Relaxed structures: In3GaTe4

One point defect at a time was put into In3GaTe4: Te-on-Ga antisite; In vacancy (site 1 of 2). The perfect cell has 32 atoms. Its lattice was held, and the atoms relaxed.

A neutral Te-on-Ga antisite in In3GaTe4 (Cmmm), 32-atom cell, relaxed in r2SCAN:
{"group": "Fmmm", "cell": {"a": 8.709, "b": 17.333, "c": 24.718}, "sites": [["Ga", "4b", 0, 0, 0.5], ["Ga", "8c", 0, 0.25, 0.25], ["In", "8h", 0, 0.2495, 0], ["In", "8i", 0, 0, 0.2517], ["In", "32p", 0.2499, 0.1257, 0.1257], ["Te", "4a", 0, 0, 0], ["Te", "8i", 0, 0, 0.1327], ["Te", "8i", 0, 0, 0.376], ["Te", "16k", 0.25, 0.1263, 0.25], ["Te", "16m", 0, 0.25, 0.1265], ["Te", "16o", 0.2454, 0.1257, 0.5]]}

A neutral Te-on-Ga antisite in In3GaTe4 (Cmmm), 32-atom cell, relaxed in PBEsol:
{"group": "Fmmm", "cell": {"a": 8.618, "b": 17.159, "c": 24.331}, "sites": [["Ga", "4b", 0, 0, 0.5], ["Ga", "8c", 0, 0.25, 0.25], ["In", "8h", 0, 0.248, 0], ["In", "8i", 0, 0, 0.252], ["In", "32p", 0.2498, 0.1256, 0.3743], ["Te", "4a", 0, 0, 0], ["Te", "8i", 0, 0, 0.1307], ["Te", "8i", 0, 0, 0.3769], ["Te", "16k", 0.25, 0.1281, 0.25], ["Te", "16m", 0, 0.2499, 0.1271], ["Te", "16o", 0.2429, 0.1252, 0.5]]}

A neutral In vacancy (site 1 of 2) in In3GaTe4 (Cmmm), 32-atom cell, relaxed in r2SCAN:
{"group": "C2/m", "cell": {"a": 17.333, "b": 8.709, "c": 15.095, "beta": 125.04}, "sites": [["Ga", "8j", 0.2467, 0.2458, 0.7451], ["In", "2a", 0, 0, 0], ["In", "2b", 0, 0.5, 0], ["In", "2d", 0, 0.5, 0.5], ["In", "4i", 0.243, 0.5, 0.5008], ["In", "4i", 0.2443, 0, 0.9875], ["In", "8j", 0.0004, 0.2481, 0.2538], ["Te", "4i", 0.1243, 0, 0.2509], ["Te", "4i", 0.1251, 0, 0.7464], ["Te", "4i", 0.1258, 0.5, 0.7504], ["Te", "4i", 0.1273, 0.5, 0.252], ["Te", "8j", 0.1254, 0.2497, 0.9992], ["Te", "8j", 0.1271, 0.2487, 0.5017]]}

A neutral In vacancy (site 1 of 2) in In3GaTe4 (Cmmm), 32-atom cell, relaxed in PBEsol:
{"group": "C2/m", "cell": {"a": 17.159, "b": 8.618, "c": 14.886, "beta": 125.19}, "sites": [["Ga", "8j", 0.2483, 0.2478, 0.7474], ["In", "2a", 0, 0, 0], ["In", "2b", 0, 0.5, 0], ["In", "2d", 0, 0.5, 0.5], ["In", "4i", 0.2413, 0.5, 0.5006], ["In", "4i", 0.2433, 0, 0.9857], ["In", "8j", 0.0001, 0.2482, 0.2536], ["Te", "4i", 0.1253, 0, 0.7422], ["Te", "4i", 0.1266, 0, 0.2503], ["Te", "4i", 0.1287, 0.5, 0.2513], ["Te", "4i", 0.1292, 0.5, 0.752], ["Te", "8j", 0.1264, 0.2496, 0.0017], ["Te", "8j", 0.1267, 0.245, 0.5038]]}
